Computed properties of WAu2Ni2 (C2/m)

WAu2Ni2 was built from WPt2Ni2 (C2/m) by replacing Pt by Au.

r2SCAN: meta-GGA DFT (VASP), gave the structure
PBEsol: plane-wave DFT (Quantum ESPRESSO), relaxed for itself
MACE-MPA-0: machine-learned potential, relaxed for itself

Computing times, on virtual CPUs of a shared AMD EPYC server
Method | k-points | One run
r2SCAN (VASP) | 13×13×9 | not given
r2SCAN (GPAW) | 13×13×9 | 21 min on 8 CPUs
PBEsol (Quantum ESPRESSO) | 13×13×9 | not given
OFR2 (VASP) | 13×13×9 | not given
MACE-MPA-0 | n/a | under 1 s on 1 CPU
PBEsol+DMFT (w2dynamics) | 10×10×10 | not given
One run is the wall time to compute the 5-atom cell from scratch, at fixed geometry with those k-points, plus any analysis of its bands, orbitals and charges, which differs between methods. DMFT's k-points and times are for primitive cells, which can have fewer atoms, and one run covers its bands and all the iterations of its loop.

The properties listed below are for a state with no moment on Ni. The density of states is a broadened average over interpolated bands, and can be 20% or more from the value at the Fermi level itself.

data_WAu2Ni2
_symmetry_space_group_name_H-M 'C2/m'
_symmetry_Int_Tables_number 12
_cell_length_a 8.519
_cell_length_b 3.641
_cell_length_c 6.188
_cell_angle_alpha 90
_cell_angle_beta 132.05
_cell_angle_gamma 90
loop_
_atom_site_label
_atom_site_fract_x
_atom_site_fract_y
_atom_site_fract_z
Ni1 0.3825 0 0.1598
W1 0 0 0
Au1 0.1972 0 0.6034

Property | r2SCAN | PBEsol | MACE-MPA-0
Formation energy (eV/atom) | 0.188 | 0.118 | 0.183
Volume per atom (Å³) | 14.25 | 13.97 | 14.58
Bulk modulus (GPa) | n/a | n/a | 211
Density of states at E_F (states/eV per atom) | 0.39 | 0.45 | n/a

It has no band gap in r2SCAN, and the states at the Fermi level are mainly W d and Ni d. The force field EAM has no result, as it relaxes the parent to another structure. Dynamical mean-field theory (PBEsol+DMFT in w2dynamics; U = 8.5 eV and J = 0.93 eV on Ni d) describes the paramagnet at 600 K. Such results depend on U and J. The paramagnet is a Fermi liquid. It has a mass enhancement of 1.1 and no large unscreened d moment.

At 0 K, MACE-MPA-0 finds no imaginary vibration in a supercell of 40 atoms. In r2SCAN it is unstable against its elements.